Relaxed structures: CoFe

In CoFe, every Fe atom was replaced by Ge, Ag or Pt. Each began in the structure of CoFe, and the atoms and the lattice relaxed within its symmetry.

CoGe (Pm-3m), held on the lattice of CoFe, spin-polarized, relaxed in PBEsol (VASP):
{"group": "Pm-3m", "cell": {"a": 2.798}, "sites": [["Co", "1a", 0, 0, 0], ["Ge", "1b", 0.5, 0.5, 0.5]]}
